Relaxed structures: LiAg

The outermost plane of Li on both faces of a (110) film of LiAg was replaced by Mn or Y. The film has 10 atoms in its cell. They relaxed, at the in-plane lattice that an earlier step gave it.

A (110) film of LiAg, about 11 Å thick, relaxed in PBE (VASP):
10
Lattice="3.174 0 0 0 4.4886 0 0 0 21.9834" pbc="T T F"
Li 1.587 0 6.356
Ag 0 2.244 6.67
Ag 0 0 8.689
Li 1.587 2.244 8.786
Li 1.587 0 10.992
Ag 0 2.244 10.992
Li 1.587 2.244 13.197
Ag 0 0 13.295
Ag 0 2.244 15.314
Li 1.587 0 15.627

A (110) film of LiAg, about 11 Å thick, relaxed in PBEsol (SIESTA):
10
Lattice="3.174 0 0 0 4.4886 0 0 0 21.9834" pbc="T T F"
Li 1.587 0 6.479
Ag 0 2.244 6.828
Ag 0 0 8.773
Li 1.587 2.244 8.868
Li 1.587 0 10.992
Ag 0 2.244 10.992
Li 1.587 2.244 13.115
Ag 0 0 13.211
Ag 0 2.244 15.156
Li 1.587 0 15.505

A (110) film of LiAg, about 11 Å thick, with Mn for the outermost Li, spin-polarized, relaxed in PBE (VASP):
10
Lattice="3.174 0 0 0 4.4886 0 0 0 22.2711" pbc="T T F"
Mn 1.587 0 6.607
Ag 0 2.244 6.644
Ag 0 0 8.898
Li 1.587 2.244 8.854
Li 1.587 0 11.136
Ag 0 2.244 11.136
Ag 0 0 13.373
Li 1.587 2.244 13.417
Ag 0 2.244 15.627
Mn 1.587 0 15.665

A (110) film of LiAg, about 11 Å thick, with Mn for the outermost Li, spin-polarized, relaxed in PBEsol (SIESTA):
10
Lattice="3.174 0 0 0 4.4886 0 0 0 22.2711" pbc="T T F"
Mn 1.587 0 6.77
Ag 0 2.244 6.821
Li 1.587 2.244 8.944
Ag 0 0 8.973
Li 1.587 0 11.136
Ag 0 2.244 11.136
Ag 0 0 13.298
Li 1.587 2.244 13.327
Ag 0 2.244 15.45
Mn 1.587 0 15.501

A (110) film of LiAg, about 11 Å thick, with Y for the outermost Li, relaxed in PBE (VASP):
10
Lattice="3.174 0 0 0 4.4886 0 0 0 22.2711" pbc="T T F"
Y 1.587 0 5.849
Ag 0 2.244 6.851
Ag 0 0 8.725
Li 1.587 2.244 8.994
Li 1.587 0 11.136
Ag 0 2.244 11.136
Li 1.587 2.244 13.277
Ag 0 0 13.546
Ag 0 2.244 15.42
Y 1.587 0 16.422

A (110) film of LiAg, about 11 Å thick, with Y for the outermost Li, relaxed in PBEsol (SIESTA):
10
Lattice="3.174 0 0 0 4.4886 0 0 0 22.2711" pbc="T T F"
Y 1.587 0 6.125
Ag 0 2.244 6.994
Ag 0 0 8.857
Li 1.587 2.244 9.063
Li 1.587 0 11.136
Ag 0 2.244 11.136
Li 1.587 2.244 13.209
Ag 0 0 13.414
Ag 0 2.244 15.277
Y 1.587 0 16.146
